Crystal record: Hf2NbMoN4 (P-6m2)

The starting structure is that of NbN (P6_3/mmc), with 1/2 of the Nb replaced by Hf and 1/4 of the Nb replaced by Mo in one ordered arrangement.

Method
PBEsol: plane-wave DFT (VASP), gave the structure
PET-OMAD-S: machine-learned potential, relaxed for itself

Computing times, on virtual CPUs of a shared server
Method | k-points | One run
PBEsol (VASP) | 15×15×4 | 3.7 min on 2 CPUs
PET-OMAD-S | n/a | under 1 s on 1 CPU
One run is the wall time to compute the 8-atom cell from scratch, at fixed geometry with those k-points, plus any analysis of its bands, orbitals and charges, which differs between methods.

The density of states is a broadened average over interpolated bands, and can be 20% or more from the value at the Fermi level itself.

Structure
The crystal is hexagonal (P-6m2). Its primitive cell in fractional coordinates:
a, b, c = 2.999, 2.999, 10.983 Å; α, β, γ = 90°, 90°, 120°
N 0.6667 0.3333 0.122
N 0.6667 0.3333 0.878
N 0.6667 0.3333 0.6195
N 0.6667 0.3333 0.3805
Nb 0 0 0
Mo 0 0 0.5
Hf 0.3333 0.6667 0.2502
Hf 0.3333 0.6667 0.7498

Properties
Property | PBEsol | PET-OMAD-S
Formation energy (eV/atom) | −1.344 | −1.346
Volume per atom (Å³) | 10.69 | 10.70
Bulk modulus (GPa) | n/a | 275
Density of states at E_F (states/eV per atom) | 0.43 | n/a

It has no band gap in PBEsol, and the states at the Fermi level are mainly Mo d and Hf d.

Stability
At 0 K, PET-OMAD-S finds no imaginary vibration in a supercell of 32 atoms.